Relaxed structures: RuO2

In RuO2, every Ru atom was replaced by Zr or Mo. Each began in the structure of RuO2, and the atoms and the lattice relaxed within its symmetry.

RuO2 (Pa-3), relaxed in SCAN+rVV10 (VASP):
{"group": "Pa-3", "cell": {"a": 4.831}, "sites": [["O", "8c", 0.1483, 0.6483, 0.8517], ["Ru", "4a", 0, 0, 0]]}

ZrO2 (Fm-3m), unstable to distortion according to a learned potential, relaxed in r2SCAN (VASP):
{"group": "Fm-3m", "cell": {"a": 5.092}, "sites": [["O", "8c", 0.25, 0.25, 0.25], ["Zr", "4a", 0, 0, 0]]}

ZrO2 (Fm-3m), unstable to distortion according to a learned potential, relaxed in SCAN+rVV10 (VASP):
{"group": "Fm-3m", "cell": {"a": 5.081}, "sites": [["O", "8c", 0.25, 0.25, 0.25], ["Zr", "4a", 0, 0, 0]]}

MoO2 (Pa-3), spin-polarized, relaxed in r2SCAN (VASP):
{"group": "Pa-3", "cell": {"a": 5.006}, "sites": [["Mo", "4a", 0, 0, 0], ["O", "8c", 0.1556, 0.6556, 0.8444]]}

MoO2 (Pa-3), spin-polarized, relaxed in PBEsol (VASP):
{"group": "Pa-3", "cell": {"a": 4.97}, "sites": [["Mo", "4a", 0, 0, 0], ["O", "8c", 0.1553, 0.6553, 0.8447]]}

MoO2 (Pa-3), spin-polarized, relaxed in SCAN+rVV10 (VASP):
{"group": "Pa-3", "cell": {"a": 4.993}, "sites": [["Mo", "4a", 0, 0, 0], ["O", "8c", 0.1553, 0.6553, 0.8447]]}

MoO2 (Pa-3), held on the lattice of RuO2, spin-polarized, relaxed in r2SCAN (VASP):
{"group": "Pa-3", "cell": {"a": 4.844}, "sites": [["Mo", "4a", 0, 0, 0], ["O", "8c", 0.1517, 0.6517, 0.8483]]}

MoO2 (Pa-3), held on the lattice of RuO2, spin-polarized, relaxed in PBEsol (VASP) (doubtful):
{"group": "Pa-3", "cell": {"a": 4.818}, "sites": [["Mo", "4a", 0, 0, 0], ["O", "8c", 0.1505, 0.6505, 0.8495]]}

MoO2 (Pa-3), held on the lattice of RuO2, spin-polarized, relaxed in SCAN+rVV10 (VASP):
{"group": "Pa-3", "cell": {"a": 4.831}, "sites": [["Mo", "4a", 0, 0, 0], ["O", "8c", 0.1511, 0.6511, 0.8489]]}
